Triclinic MgLiCuGeSTe3 from first principles

MgLiCuGeSTe3 was derived from MgCu2SiSTe3 (Cm) by replacing 50% of the Cu by Li in an ordered pattern, then replacing Si by Ge.

HSE06: hybrid DFT (VASP), gave the structure
G0W0@r2SCAN: many-body GW (VASP), at the HSE06 geometry
r2SCAN: meta-GGA DFT (VASP), relaxed for itself

Computing times, on virtual CPUs of a shared Intel Xeon server
Method | k-points | One run
HSE06 (VASP) | 2×2×2 | not given
r2SCAN (VASP) | 5×5×5 | not given
rSCAN (GPAW) | 5×5×5 | 4.9 min on 8 CPUs
LMBJ (VASP) | 5×5×5 | not given
r2SCANh (VASP) | 3×3×3 | not given
G0W0@r2SCAN (VASP) | 2×2×2 | not given
evGW@r2SCAN (VASP) | 2×2×2 | not given
One run is the wall time to compute the 8-atom cell from scratch, at fixed geometry with those k-points, plus any analysis of its bands, orbitals and charges, which differs between methods. Semilocal runs correct the energies, forces and stresses of HSE06 (VASP) for a coarse k-mesh, and a single run's time leaves them out.

The G0W0@r2SCAN gap is rough, as its basis and k-mesh aren't fully converged. Spin-orbit coupling is left out of the properties listed below, though the crystal holds Te. The formation energy's elemental references include the S8 molecule. Optical values are for the mean permittivity over polarisations, from direct transitions, broadened by 0.1 eV or more, and lack excitons, local fields and phonons. They have a k-mesh of their own (8×8×8), which can leave them a few per cent off. For G0W0@r2SCAN they come from the transitions of r2SCAN, all moved by the difference between the direct gaps, which can jump by a few tenths of an eV where that gap changes its k-point or its bands. For HSE06 they come from its own bands, often on a coarser mesh. The onset of absorption is not the band gap. In tests on known crystals, it was typically 23% too low in PBEsol and 8% too low in r2SCAN, but 9% too high with the hybrid HSE06. In tests on transparent crystals, the index at 589 nm was typically 11% too high in PBEsol and 6% too high in r2SCAN, and 3 or 4% off with the hybrid HSE06. The HSE06 k-mesh is coarse, which can put its gap about 0.1 eV off.

Triclinic, P1 (No. 1), with a = 6.027 Å, b = 6.040 Å, c = 7.195 Å, α = 114.4°, β = 112.8°, γ = 91.1°
Mg (0.463, 0.462, 0.452)
Ge (0.000, 0.003, 0.468)
S (0.113, 0.095, 0.237)
Li (0.785, 0.217, 0.004)
Cu (0.223, 0.774, 0.997)
Te (0.619, 0.633, 0.196), (0.881, 0.368, 0.735), (0.348, 0.881, 0.732)

Property | HSE06 | G0W0@r2SCAN | r2SCAN
Band gap (eV) | 1.44 | 1.40 | 0.81
Formation energy (eV/atom) | −0.635 | n/a | −0.626
Volume per atom (Å³) | 26.83 | n/a | 26.80
Onset of strong absorption (10 per μm), in eV | 2.29 | 2.02 | 1.53
Reflectance at 589 nm (%) | 25.8 | 31.1 | 24.2

In HSE06 the gap is indirect; the valence edge is mainly Te p and Cu d; the conduction edge is mainly Te p and Ge s. evGW@r2SCAN tends to overestimate gaps. The self-consistent evGW@r2SCAN in the program VASP gives a band gap of 1.61 eV.